Relaxed structures: Sc5InN6

In Sc5InN6, every Sc atom was replaced by Al, Ga or Y. Each began in the structure of Sc5InN6, and the atoms and the lattice relaxed within its symmetry.

Sc5InN6 (P2/m), relaxed in TPSS (VASP):
{"group": "P2/m", "cell": {"a": 5.564, "b": 3.217, "c": 7.86, "beta": 90.25}, "sites": [["In", "1g", 0.5, 0, 0.5], ["N", "1b", 0, 0.5, 0], ["N", "1d", 0.5, 0, 0], ["N", "2m", 0.1568, 0, 0.6708], ["N", "2n", 0.3275, 0.5, 0.3258], ["Sc", "1f", 0, 0.5, 0.5], ["Sc", "2m", 0.1668, 0, 0.1655], ["Sc", "2n", 0.3322, 0.5, 0.8343]]}

Al5InN6 (P2/m), relaxed in r2SCAN (VASP):
{"group": "P2/m", "cell": {"a": 5.105, "b": 2.934, "c": 7.218, "beta": 90.03}, "sites": [["Al", "1f", 0, 0.5, 0.5], ["Al", "2m", 0.1638, 0, 0.1623], ["Al", "2n", 0.3308, 0.5, 0.8409], ["In", "1g", 0.5, 0, 0.5], ["N", "1b", 0, 0.5, 0], ["N", "1d", 0.5, 0, 0], ["N", "2m", 0.1518, 0, 0.6753], ["N", "2n", 0.3172, 0.5, 0.3132]]}

Ga5InN6 (P2/m), unstable to distortion according to a learned potential, relaxed in r2SCAN (VASP):
{"group": "P2/m", "cell": {"a": 5.285, "b": 3.041, "c": 7.46, "beta": 90.05}, "sites": [["Ga", "1f", 0, 0.5, 0.5], ["Ga", "2m", 0.1634, 0, 0.1655], ["Ga", "2n", 0.3294, 0.5, 0.8406], ["In", "1g", 0.5, 0, 0.5], ["N", "1b", 0, 0.5, 0], ["N", "1d", 0.5, 0, 0], ["N", "2m", 0.1575, 0, 0.6738], ["N", "2n", 0.3189, 0.5, 0.3202]]}

Y5InN6 (P2/m), relaxed in r2SCAN (VASP):
{"group": "P2/m", "cell": {"a": 5.961, "b": 3.443, "c": 8.393, "beta": 90.51}, "sites": [["In", "1g", 0.5, 0, 0.5], ["N", "1b", 0, 0.5, 0], ["N", "1d", 0.5, 0, 0], ["N", "2m", 0.1591, 0, 0.6687], ["N", "2n", 0.3358, 0.5, 0.3352], ["Y", "1f", 0, 0.5, 0.5], ["Y", "2m", 0.169, 0, 0.1678], ["Y", "2n", 0.3336, 0.5, 0.8293]]}

Y5InN6 (P2/m), relaxed in TPSS (VASP):
{"group": "P2/m", "cell": {"a": 5.969, "b": 3.45, "c": 8.404, "beta": 90.52}, "sites": [["In", "1g", 0.5, 0, 0.5], ["N", "1b", 0, 0.5, 0], ["N", "1d", 0.5, 0, 0], ["N", "2m", 0.1582, 0, 0.6691], ["N", "2n", 0.3347, 0.5, 0.3342], ["Y", "1f", 0, 0.5, 0.5], ["Y", "2m", 0.169, 0, 0.1677], ["Y", "2n", 0.3335, 0.5, 0.8295]]}

Ga5InN6 (P2/m), held on the lattice of Sc5InN6, relaxed in r2SCAN (VASP):
{"group": "P2/m", "cell": {"a": 5.557, "b": 3.213, "c": 7.849, "beta": 90.25}, "sites": [["Ga", "1f", 0, 0.5, 0.5], ["Ga", "2m", 0.1546, 0, 0.1796], ["Ga", "2n", 0.3024, 0.5, 0.8561], ["In", "1g", 0.5, 0, 0.5], ["N", "1b", 0, 0.5, 0], ["N", "1d", 0.5, 0, 0], ["N", "2m", 0.1923, 0, 0.6942], ["N", "2n", 0.2691, 0.5, 0.342]]}
